Relaxed structures: MgZn3S4

Films of MgZn3S4 with (11-20) faces were cut to different thicknesses. Each has the bulk's composition, and bare surfaces. The in-plane lattice was held at the bulk's, and all atoms relaxed.

The (11-20) surface of MgZn3S4 (P3m1), 3.8 Å film, relaxed in PBEsol (GPAW):
16
Lattice="12.5998 0 0 0 6.6367 0 0 0 14.9162" pbc="T T F"
S 7.297 5.37 6.244
S 10.348 1.069 6.414
S 3.999 1.202 6.387
S 0.888 5.633 6.41
Mg 6.218 0.659 7.082
Zn 12.463 0.859 7.144
Zn 9.345 5.794 7.069
Zn 2.991 5.961 7.135
Zn 9.345 2.475 7.847
Zn 2.991 2.643 7.781
Mg 6.218 3.977 7.834
Zn 12.463 4.178 7.772
S 0.888 2.314 8.507
S 10.348 4.388 8.502
S 3.999 4.52 8.529
S 7.297 2.052 8.672

The (11-20) surface of MgZn3S4 (P3m1), 5.7 Å film, relaxed in PBEsol (GPAW):
24
Lattice="12.5998 0 0 0 6.6367 0 0 0 16.8324" pbc="T T F"
S 7.226 5.359 6.286
S 3.87 1.241 6.396
S 10.301 1.188 6.423
S 0.807 5.44 6.426
Mg 6.194 0.817 6.671
Zn 12.448 0.77 6.913
Zn 2.943 5.907 6.915
Zn 9.322 5.852 6.878
S 7.248 2.112 8.416
S 0.845 2.219 8.416
Zn 3.236 2.21 8.416
Zn 9.615 2.171 8.416
Mg 6.49 4.42 8.416
S 10.32 4.429 8.416
Zn 0.098 4.46 8.416
S 3.976 4.472 8.416
Zn 12.448 0.77 9.919
Zn 2.943 5.907 9.918
Zn 9.322 5.852 9.954
Mg 6.194 0.817 10.161
S 3.87 1.241 10.436
S 10.301 1.188 10.41
S 0.807 5.44 10.406
S 7.226 5.359 10.547

The (11-20) surface of MgZn3S4 (P3m1), 7.7 Å film, relaxed in PBEsol (GPAW):
32
Lattice="12.5998 0 0 0 6.6367 0 0 0 18.7486" pbc="T T F"
S 7.227 5.397 6.209
S 3.844 1.211 6.379
S 10.299 1.163 6.429
S 0.798 5.473 6.423
Mg 6.156 0.8 6.744
Zn 9.289 5.856 6.943
Zn 12.423 0.765 7.018
Zn 2.912 5.909 7.016
Mg 6.428 4.4 8.249
Zn 3.184 2.235 8.322
Zn 9.574 2.198 8.34
Zn 0.057 4.44 8.329
S 7.231 2.131 8.429
S 10.303 4.429 8.435
S 0.826 2.226 8.464
S 3.95 4.461 8.455
S 3.95 1.142 10.293
S 10.303 1.111 10.314
S 7.231 5.449 10.32
S 0.826 5.545 10.284
Zn 0.057 1.122 10.42
Zn 9.574 5.516 10.408
Zn 3.184 5.553 10.427
Mg 6.428 1.082 10.5
Zn 2.912 2.591 11.733
Zn 12.423 4.083 11.73
Zn 9.289 2.538 11.806
Mg 6.156 4.118 12.004
S 0.798 2.154 12.326
S 10.299 4.481 12.32
S 3.844 4.529 12.37
S 7.227 2.078 12.539

The (11-20) surface of MgZn3S4 (P3m1), 9.6 Å film, relaxed in PBEsol (GPAW):
40
Lattice="12.5998 0 0 0 6.6367 0 0 0 20.6648" pbc="T T F"
S 7.215 5.388 6.205
S 3.821 1.21 6.401
S 10.286 1.169 6.44
S 0.773 5.455 6.452
Mg 6.146 0.805 6.667
Zn 9.276 5.859 6.93
Zn 12.408 0.759 7.007
Zn 2.892 5.902 7.004
S 7.228 2.153 8.328
Mg 6.42 4.423 8.271
S 0.817 2.233 8.44
Zn 3.171 2.219 8.368
Zn 9.568 2.194 8.37
Zn 0.043 4.445 8.384
S 3.941 4.443 8.426
S 10.292 4.425 8.423
Zn 0.052 1.113 10.332
S 3.905 1.137 10.332
Mg 6.369 1.11 10.332
S 10.304 1.12 10.332
S 0.809 5.527 10.332
Zn 3.158 5.546 10.332
S 7.213 5.477 10.332
Zn 9.544 5.536 10.332
S 0.817 2.233 12.225
S 3.941 4.443 12.239
S 10.292 4.425 12.242
Zn 3.171 2.219 12.297
S 7.228 2.153 12.337
Zn 9.568 2.194 12.295
Zn 0.043 4.445 12.281
Mg 6.42 4.423 12.394
Zn 12.408 0.759 13.657
Zn 2.892 5.902 13.661
Zn 9.276 5.859 13.734
Mg 6.146 0.805 13.998
S 10.286 1.169 14.225
S 0.773 5.455 14.213
S 3.821 1.21 14.264
S 7.215 5.388 14.46
